Relaxed structures: Sn3PtS6Se2

In Sn3PtS6Se2, every Pt atom was replaced by Ge, Mo or W. Each began in the structure of Sn3PtS6Se2, and the atoms and the lattice relaxed within its symmetry.

Sn3PtS6Se2 (P3m1), relaxed in r2SCAN+rVV10:
{"group": "P3m1", "cell": {"a": 3.67, "c": 23.582}, "sites": [["Pt", "1a", 0, 0, 0.0566], ["S", "1a", 0, 0, 0.8809], ["S", "1b", "1/3", "2/3", 0.006], ["S", "1b", "1/3", "2/3", 0.2415], ["S", "1b", "1/3", "2/3", 0.5047], ["S", "1b", "1/3", "2/3", 0.757], ["S", "1c", "2/3", "1/3", 0.6287], ["Se", "1a", 0, 0, 0.3725], ["Se", "1c", "2/3", "1/3", 0.112], ["Sn", "1a", 0, 0, 0.567], ["Sn", "1c", "2/3", "1/3", 0.3039], ["Sn", "1c", "2/3", "1/3", 0.8192]]}

Sn3GeS6Se2 (P3m1), relaxed in rVV10:
{"group": "P3m1", "cell": {"a": 3.727, "c": 23.677}, "sites": [["Ge", "1a", 0, 0, 0.056], ["S", "1a", 0, 0, 0.8784], ["S", "1b", "1/3", "2/3", 0.2437], ["S", "1b", "1/3", "2/3", 0.5039], ["S", "1b", "1/3", "2/3", 0.7521], ["S", "1b", "1/3", "2/3", 0.9979], ["S", "1c", "2/3", "1/3", 0.6303], ["Se", "1a", 0, 0, 0.3778], ["Se", "1c", "2/3", "1/3", 0.1196], ["Sn", "1a", 0, 0, 0.5674], ["Sn", "1c", "2/3", "1/3", 0.3075], ["Sn", "1c", "2/3", "1/3", 0.8155]]}

Sn3MoS6Se2 (P3m1), unstable to distortion according to a learned potential, relaxed in rVV10:
{"group": "P3m1", "cell": {"a": 3.678, "c": 23.88}, "sites": [["Mo", "1a", 0, 0, 0.0552], ["S", "1a", 0, 0, 0.8784], ["S", "1b", "1/3", "2/3", 0.2433], ["S", "1b", "1/3", "2/3", 0.5031], ["S", "1b", "1/3", "2/3", 0.7519], ["S", "1b", "1/3", "2/3", 0.9998], ["S", "1c", "2/3", "1/3", 0.6299], ["Se", "1a", 0, 0, 0.3774], ["Se", "1c", "2/3", "1/3", 0.1217], ["Sn", "1a", 0, 0, 0.5668], ["Sn", "1c", "2/3", "1/3", 0.3072], ["Sn", "1c", "2/3", "1/3", 0.8153]]}

Sn3WS6Se2 (P3m1), unstable to distortion according to a learned potential, relaxed in rVV10:
{"group": "P3m1", "cell": {"a": 3.676, "c": 23.923}, "sites": [["S", "1a", 0, 0, 0.878], ["S", "1b", "1/3", "2/3", 0.0002], ["S", "1b", "1/3", "2/3", 0.2437], ["S", "1b", "1/3", "2/3", 0.5031], ["S", "1b", "1/3", "2/3", 0.7516], ["S", "1c", "2/3", "1/3", 0.6297], ["Se", "1a", 0, 0, 0.3776], ["Se", "1c", "2/3", "1/3", 0.1214], ["Sn", "1a", 0, 0, 0.5667], ["Sn", "1c", "2/3", "1/3", 0.3076], ["Sn", "1c", "2/3", "1/3", 0.8148], ["W", "1a", 0, 0, 0.0554]]}
